Fe2PtNi3 (R-3m)

Fe2PtNi3 was modelled from Co2PtNi3 (R-3m) by replacing Co by Fe.

We optimised the atoms and lattice with plane-wave PBEsol in VASP, keeping the symmetry. For comparison we relaxed it with the machine-learned potential MACE-MPA-0.

Computing times, on virtual CPUs of a shared Intel Xeon server
Method | k-points | One run
PBEsol (VASP) | 8×8×8 | not given
MACE-MPA-0 | n/a | under 1 s on 1 CPU
PBEsol+DMFT (w2dynamics) | 8×8×8 | 9.6 min on 16 CPUs
One run is the wall time to compute the 12-atom cell from scratch, at fixed geometry with those k-points, plus any analysis of its bands, orbitals and charges, which differs between methods. DMFT's k-points and times are for primitive cells, which can have fewer atoms, and one run covers its bands and all the iterations of its loop.

The density of states is a broadened average over interpolated bands, and can be 20% or more from the value at the Fermi level itself. The spins were started parallel, and another order may lie lower.

{"space_group": "R-3m (No. 166, hexagonal axes)", "abc_angstrom": [5.069, 5.069, 18.653], "angles": [90, 90, 120], "sites": [["Fe", "3a", 0, 0, 0], ["Fe", "9e", 0, 0.5, 0], ["Ni", "18h", 0.1691, 0.3382, 0.1086], ["Pt", "6c", 0, 0, 0.2217]]}

Property | Method and value
Formation energy (eV/atom) | PBEsol gives −0.067, MACE-MPA-0 gives −0.083
Spin moment per atom (μB) | PBEsol gives 1.24
Volume per atom (Å³) | PBEsol gives 11.53, MACE-MPA-0 gives 12.14
Bulk modulus (GPa) | MACE-MPA-0 gives 195
Density of states within 0.4 eV of E_F (states/eV per atom) | PBEsol gives 1.05

It has no band gap in PBEsol, and the states at the Fermi level are mainly Ni d and Fe d. Dynamical mean-field theory (PBEsol+DMFT in w2dynamics; U = 6.6 eV and J = 0.82 eV on Fe d; U = 8.5 eV and J = 0.93 eV on Ni d) describes the paramagnet at 600 K. Such results depend on U and J. The paramagnet is a bad metal, in which d electrons of Fe scatter too strongly to form quasiparticles, so it has no mass enhancement. It has unscreened d moments of up to 2.4 μB.

At 0 K, MACE-MPA-0 finds no imaginary vibration in a supercell of 48 atoms.